BaAu2InS4 (I222)

The starting structure is a calculated one from the Alexandria database (agm002237457).

How was it computed?
Our DFT code relaxed the cell in r2SCAN, with our DFT code's soft PAW datasets, plane waves to 500 eV, Gaussian smearing of 0.1 eV. A copy was also relaxed with the hybrid HSE06 (our DFT code), PBEsol (our DFT code) and the machine-learned potential PET-OMat-S.

Computing times, on virtual CPUs of a shared AMD EPYC server
Method | k-points | One run
r2SCAN (our DFT code) | 8×8×8 | 3.1 min on 1 CPU
r2SCAN (VASP) | 8×8×8 | not given
PBEsol (our DFT code) | 8×8×8 | 2 min on 1 CPU
r2SCAN+SOC (our DFT code) | 8×8×8 | 3.3 min on 2 CPUs
mBEEF (VASP) | 8×8×8 | not given
HSE06 (our DFT code) | 7×7×7 | 2.6 min on 8 CPUs
HISS (our DFT code) | 7×7×7 | 2.6 min on 8 CPUs
PET-OMat-S | n/a | under 1 s on 1 CPU
One run is the wall time to compute the 8-atom cell from scratch, at fixed geometry with those k-points, plus any analysis of its bands, orbitals and charges, which differs between methods.

The formation energy's elemental references include the S8 molecule. HSE06 tends to make a metal's bands too wide and its moments too large, so a GGA is often nearer to measurement. The density of states is a broadened average over interpolated bands, and can be 20% or more from the value at the Fermi level itself.

Where are the atoms?
The crystal is orthorhombic (I222). Its primitive cell in extended XYZ format, in Å:
8
Lattice="-3.3895 3.578 4.0907 3.3895 -3.578 4.0907 3.3895 3.578 -4.0907" pbc="T T T"
S 1.469 1.383 2.648
S 1.921 2.195 -1.443
S 1.469 -1.383 5.534
S 1.921 4.961 1.443
In 0 0 4.091
Ba 0 0 0
Au 0 3.578 1.425
Au 3.39 0 2.666

What is known of its stability?
At 0 K, PBEsol finds an imaginary vibration in a supercell of 64 atoms, which may only come from too few k-points.

What does the calculation predict?
Property | r2SCAN | HSE06 | PBEsol | PET-OMat-S
Formation energy (eV/atom) | −0.909 | −0.808 | −0.765 | −0.741
Volume per atom (Å³) | 24.81 | 24.82 | 23.49 | 25.63
Bulk modulus (GPa) | n/a | n/a | 45 | 32
Density of states at E_F (states/eV per atom) | 0.32 | 0.27 | 0.30 | n/a
Shear modulus (GPa) | n/a | n/a | 13 | 12
Debye temperature from elasticity (K) | n/a | n/a | 163 | 157
Highest phonon at Γ (cm⁻¹) | n/a | n/a | 319 | 309

It has no band gap in r2SCAN, and the states at the Fermi level are mainly S p and Au d. It has none in HSE06 or HISS either.